Relaxed structures: Co4InSe8

In Co4InSe8, one In atom in 4 was replaced by Ge, Sn or Bi. All runs used one cell of 52 atoms, in which the atoms and the lattice relaxed.

Co4InSe8 (F-43m), relaxed in HSE06:
{"group": "F-43m", "cell": {"a": 10.214}, "sites": [["Co", "16e", 0.121, 0.121, 0.379], ["In", "4a", 0, 0, 0], ["Se", "16e", 0.1092, 0.1092, 0.6092], ["Se", "16e", 0.1433, 0.1433, 0.1433]]}

Co4InSe8 (F-43m), relaxed in HISS:
{"group": "F-43m", "cell": {"a": 10.168}, "sites": [["Co", "16e", 0.121, 0.121, 0.379], ["In", "4a", 0, 0, 0], ["Se", "16e", 0.1096, 0.1096, 0.6096], ["Se", "16e", 0.1428, 0.1428, 0.1428]]}

Ge substituting for In in Co4InSe8 (F-43m), 1 in 4, relaxed in r2SCAN:
{"group": "P-43m", "cell": {"a": 10.2}, "sites": [["Co", "4e", 0.3782, 0.3782, 0.3782], ["Co", "12i", 0.1183, 0.1183, 0.3776], ["Ge", "1a", 0, 0, 0], ["In", "3c", 0, 0.5, 0.5], ["Se", "4e", 0.136, 0.136, 0.136], ["Se", "4e", 0.391, 0.391, 0.609], ["Se", "12i", 0.1113, 0.1113, 0.6068], ["Se", "12i", 0.1415, 0.3542, 0.3542]]}

Ge substituting for In in Co4InSe8 (F-43m), 1 in 4, relaxed in PBEsol:
{"group": "P-43m", "cell": {"a": 10.119}, "sites": [["Co", "4e", 0.3778, 0.3778, 0.3778], ["Co", "12i", 0.1185, 0.1185, 0.3765], ["Ge", "1a", 0, 0, 0], ["In", "3c", 0, 0.5, 0.5], ["Se", "4e", 0.1383, 0.1383, 0.1383], ["Se", "4e", 0.3922, 0.3922, 0.6078], ["Se", "12i", 0.1103, 0.1103, 0.6057], ["Se", "12i", 0.1428, 0.3528, 0.3528]]}

Ge substituting for In in Co4InSe8 (F-43m), 1 in 4, relaxed in HSE06:
{"group": "P-43m", "cell": {"a": 10.181}, "sites": [["Co", "4e", 0.3779, 0.3779, 0.3779], ["Co", "12i", 0.1186, 0.1186, 0.3772], ["Ge", "1a", 0, 0, 0], ["In", "3c", 0, 0.5, 0.5], ["Se", "4e", 0.1356, 0.1356, 0.1356], ["Se", "4e", 0.3911, 0.3911, 0.6089], ["Se", "12i", 0.1113, 0.1113, 0.6064], ["Se", "12i", 0.1413, 0.3544, 0.3544]]}

Ge substituting for In in Co4InSe8 (F-43m), 1 in 4, relaxed in HISS:
{"group": "P-43m", "cell": {"a": 10.136}, "sites": [["Co", "4e", 0.3779, 0.3779, 0.3779], ["Co", "12i", 0.1186, 0.1186, 0.3774], ["Ge", "1a", 0, 0, 0], ["In", "3c", 0, 0.5, 0.5], ["Se", "4e", 0.1347, 0.1347, 0.1347], ["Se", "4e", 0.3906, 0.3906, 0.6094], ["Se", "12i", 0.1117, 0.1117, 0.6068], ["Se", "12i", 0.1409, 0.355, 0.355]]}

Sn substituting for In in Co4InSe8 (F-43m), 1 in 4, relaxed in r2SCAN:
{"group": "P-43m", "cell": {"a": 10.245}, "sites": [["Co", "4e", 0.3792, 0.3792, 0.3792], ["Co", "12i", 0.1199, 0.1199, 0.3798], ["In", "3c", 0, 0.5, 0.5], ["Se", "4e", 0.143, 0.143, 0.143], ["Se", "4e", 0.3911, 0.3911, 0.6089], ["Se", "12i", 0.1097, 0.1097, 0.608], ["Se", "12i", 0.143, 0.3562, 0.3562], ["Sn", "1a", 0, 0, 0]]}

Sn substituting for In in Co4InSe8 (F-43m), 1 in 4, relaxed in PBEsol:
{"group": "P-43m", "cell": {"a": 10.163}, "sites": [["Co", "4e", 0.3789, 0.3789, 0.3789], ["Co", "12i", 0.1204, 0.1204, 0.3791], ["In", "3c", 0, 0.5, 0.5], ["Se", "4e", 0.1452, 0.1452, 0.1452], ["Se", "4e", 0.3922, 0.3922, 0.6078], ["Se", "12i", 0.1084, 0.1084, 0.6072], ["Se", "12i", 0.1445, 0.355, 0.355], ["Sn", "1a", 0, 0, 0]]}

Sn substituting for In in Co4InSe8 (F-43m), 1 in 4, relaxed in HSE06:
{"group": "P-43m", "cell": {"a": 10.227}, "sites": [["Co", "4e", 0.3787, 0.3787, 0.3787], ["Co", "12i", 0.12, 0.12, 0.3793], ["In", "3c", 0, 0.5, 0.5], ["Se", "4e", 0.1424, 0.1424, 0.1424], ["Se", "4e", 0.3914, 0.3914, 0.6086], ["Se", "12i", 0.1097, 0.1097, 0.6076], ["Se", "12i", 0.1427, 0.3563, 0.3563], ["Sn", "1a", 0, 0, 0]]}

Sn substituting for In in Co4InSe8 (F-43m), 1 in 4, relaxed in HISS:
{"group": "P-43m", "cell": {"a": 10.181}, "sites": [["Co", "4e", 0.3787, 0.3787, 0.3787], ["Co", "12i", 0.1199, 0.1199, 0.3794], ["In", "3c", 0, 0.5, 0.5], ["Se", "4e", 0.1416, 0.1416, 0.1416], ["Se", "4e", 0.3909, 0.3909, 0.6091], ["Se", "12i", 0.1102, 0.1102, 0.608], ["Se", "12i", 0.1422, 0.3567, 0.3567], ["Sn", "1a", 0, 0, 0]]}

Bi substituting for In in Co4InSe8 (F-43m), 1 in 4, relaxed in r2SCAN:
{"group": "P-43m", "cell": {"a": 10.282}, "sites": [["Bi", "1a", 0, 0, 0], ["Co", "4e", 0.3797, 0.3797, 0.3797], ["Co", "12i", 0.1202, 0.1202, 0.3803], ["In", "3c", 0, 0.5, 0.5], ["Se", "4e", 0.1491, 0.1491, 0.1491], ["Se", "4e", 0.3916, 0.3916, 0.6084], ["Se", "12i", 0.1086, 0.1086, 0.6086], ["Se", "12i", 0.1437, 0.3575, 0.3575]]}

Bi substituting for In in Co4InSe8 (F-43m), 1 in 4, relaxed in PBEsol:
{"group": "P-43m", "cell": {"a": 10.197}, "sites": [["Bi", "1a", 0, 0, 0], ["Co", "4e", 0.3794, 0.3794, 0.3794], ["Co", "12i", 0.1207, 0.1207, 0.3795], ["In", "3c", 0, 0.5, 0.5], ["Se", "4e", 0.1507, 0.1507, 0.1507], ["Se", "4e", 0.3926, 0.3926, 0.6074], ["Se", "12i", 0.1075, 0.1075, 0.6076], ["Se", "12i", 0.1452, 0.3562, 0.3562]]}

Bi substituting for In in Co4InSe8 (F-43m), 1 in 4, relaxed in HSE06:
{"group": "P-43m", "cell": {"a": 10.263}, "sites": [["Bi", "1a", 0, 0, 0], ["Co", "4e", 0.3792, 0.3792, 0.3792], ["Co", "12i", 0.12, 0.12, 0.3803], ["In", "3c", 0, 0.5, 0.5], ["Se", "4e", 0.1475, 0.1475, 0.1475], ["Se", "4e", 0.3918, 0.3918, 0.6082], ["Se", "12i", 0.1088, 0.1088, 0.6077], ["Se", "12i", 0.1433, 0.3571, 0.3571]]}

Bi substituting for In in Co4InSe8 (F-43m), 1 in 4, relaxed in HISS:
{"group": "P-43m", "cell": {"a": 10.217}, "sites": [["Bi", "1a", 0, 0, 0], ["Co", "4e", 0.3792, 0.3792, 0.3792], ["Co", "12i", 0.1198, 0.1198, 0.3805], ["In", "3c", 0, 0.5, 0.5], ["Se", "4e", 0.1462, 0.1462, 0.1462], ["Se", "4e", 0.3914, 0.3914, 0.6086], ["Se", "12i", 0.1094, 0.1094, 0.608], ["Se", "12i", 0.1426, 0.3574, 0.3574]]}
